Relaxed structures: GeSi5N8

The amount of Al in GeSi5N8 was varied, by putting it in place of one Si atom (site 4 of 5) in cells of 28 and 14 atoms. In each cell the atoms and the lattice relaxed.

Al substituting for Si (site 4 of 5) in GeSi5N8 (Pm), 10% Al, spin-polarized, relaxed in PBEsol (VASP):
28
Lattice="0 -5.9072 0 -3.8825 0 6.6666 -3.8978 -2.9536 -6.6752" pbc="T T T"
N -4.934 -7.384 -4.488
N -4.934 -4.431 -4.488
Si -4.123 -5.907 -3.985
Si -4.114 -2.954 -3.984
N -3.973 -5.907 -2.274
N -3.888 -2.954 -2.234
N -1.461 -4.37 -2.02
N -1.461 -1.537 -2.02
Al -2.294 -5.907 -1.544
Si -2.262 -2.954 -1.537
Si -5.272 -5.907 -1.159
Si -5.263 -2.954 -1.154
N -5.295 -7.385 -0.206
N -5.295 -4.429 -0.206
N -2.454 -2.954 0.213
N -2.463 -5.907 0.285
Si -2.47 -4.435 1.161
Si -2.47 -1.472 1.161
Si -5.521 -7.386 1.532
Si -5.521 -4.428 1.532
N -6.377 -5.907 1.977
N -6.389 -2.954 1.961
N -3.898 -4.412 2.165
N -3.898 -1.495 2.165
Ge -3.672 -4.417 3.989
Ge -3.672 -1.49 3.989
N -2.771 -5.907 4.516
N -2.778 -2.954 4.537

Al substituting for Si (site 4 of 5) in GeSi5N8 (Pm), 20% Al, spin-polarized, relaxed in PBEsol (VASP):
14
Lattice="0 -2.9618 0 3.9035 0 -6.6792 3.9575 0 6.7103" pbc="T T T"
N 2.887 -1.481 -4.502
Si 3.694 0 -3.987
N 3.834 0 -2.26
N 6.398 -1.481 -2.042
Al 5.531 0 -1.524
Si 2.512 0 -1.151
N 2.498 -1.481 -0.189
N 5.383 0 0.322
Si 5.395 -1.481 1.204
Si 2.3 -1.481 1.559
N 1.434 0 2.002
N 3.938 -1.481 2.191
Ge 4.159 -1.481 4.03
N 5.064 0 4.564
